Orthorhombic Ag10SiGe from first principles

Ag10SiGe was built from Cu5Si (P-62m) by replacing Cu by Ag, then replacing 50% of the Si by Ge in an ordered pattern.

Method
Structure relaxed by PBEsol in our DFT code. Relaxed separately: the hybrid HSE06 (our DFT code), the machine-learned potential PET-OMat-S and r2SCAN (our DFT code).

Computing times, on virtual CPUs of a shared AMD EPYC server
Method | k-points | One run
PBEsol (our DFT code) | 7×7×7 | 2.4 min on 1 CPU
r2SCAN (our DFT code) | 7×7×7 | 2.1 min on 1 CPU
MS-B86bl (VASP) | 7×7×7 | not given
HSE06 (our DFT code) | 7×7×7 | 79 s on 16 CPUs
HSE12 (our DFT code) | 7×7×7 | 96 s on 16 CPUs
PET-OMat-S | n/a | under 1 s on 1 CPU
One run is the wall time to compute the 12-atom cell from scratch, at fixed geometry with those k-points, plus any analysis of its bands, orbitals and charges, which differs between methods.

PBEsol: This metal's shear constants change too much with the k-mesh or smearing to give. HSE06 tends to make a metal's bands too wide and its moments too large, so a GGA is often nearer to measurement. The density of states is a broadened average over interpolated bands, and can be 20% or more from the value at the Fermi level itself.

Structure
The crystal is orthorhombic, Imm2 (No. 44), with a = 8.557 Å, b = 9.268 Å, c = 4.981 Å. Its sites are Ge 2a (0, 0, 0.996); Si 2b (1/2, 0, 0.495); Ag 4c (0.335, 0, 0.001), 4c (0.169, 0, 0.497), 4d (0, 0.251, 0.675), 8e (0.164, 0.253, 0.166).

Properties
Property | Method and value
Formation energy (eV/atom) | PBEsol gives 0.058, HSE06 gives 0.106, PET-OMat-S gives 0.076, r2SCAN gives 0.120
Volume per atom (Å³) | PBEsol gives 16.46, HSE06 gives 17.36, PET-OMat-S gives 17.51, r2SCAN gives 17.06
Bulk modulus (GPa) | PBEsol gives 117, PET-OMat-S gives 89
Density of states within 0.4 eV of E_F (states/eV per atom) | PBEsol gives 0.33, HSE06 gives 0.29, r2SCAN gives 0.32

It has no band gap in PBEsol. It has none in HSE06 or HSE12 either.

Stability
At 0 K, PBEsol finds no imaginary vibration at the zone centre. In PBEsol it is unstable against its elements.